Relaxed structures: HfTiN2

Films of HfTiN2 with (001) faces were cut to different thicknesses. Each has the bulk's composition, and bare surfaces. Indices refer to the conventional cell of the ordered crystal (Pmmn). On the cubic axes of the simpler crystal in which Ti and Hf aren't told apart, (001) is of the type {110}. The in-plane lattice was held at the bulk's, and all atoms relaxed.

The (001) surface of HfTiN2 (Pmmn), 6.2 Å film, relaxed in PBE:
8
Lattice="3.1302 0 0 0 4.4197 0 0 0 17.6296" pbc="T T F"
N 1.565 0 6.6
Hf 1.565 2.21 6.604
Ti 0 0 8.019
N 0 2.21 8.036
N 1.565 0 9.594
Ti 1.565 2.21 9.61
Hf 0 0 11.025
N 0 2.21 11.03

The (001) surface of HfTiN2 (Pmmn), 18.7 Å film, relaxed in PBE:
24
Lattice="3.1302 0 0 0 4.4197 0 0 0 30.0988" pbc="T T F"
Hf 1.565 2.21 6.594
N 1.565 0 6.65
Ti 0 0 8.01
N 0 2.21 8.049
N 1.565 0 9.568
Ti 1.565 2.21 9.55
Hf 0 0 11.103
N 0 2.21 11.133
N 1.565 0 12.734
Hf 1.565 2.21 12.78
Ti 0 0 14.312
N 0 2.21 14.313
N 1.565 0 15.785
Ti 1.565 2.21 15.786
Hf 0 0 17.319
N 0 2.21 17.365
N 1.565 0 18.965
Hf 1.565 2.21 18.996
Ti 0 0 20.549
N 0 2.21 20.531
N 1.565 0 22.05
Ti 1.565 2.21 22.089
N 0 2.21 23.449
Hf 0 0 23.505
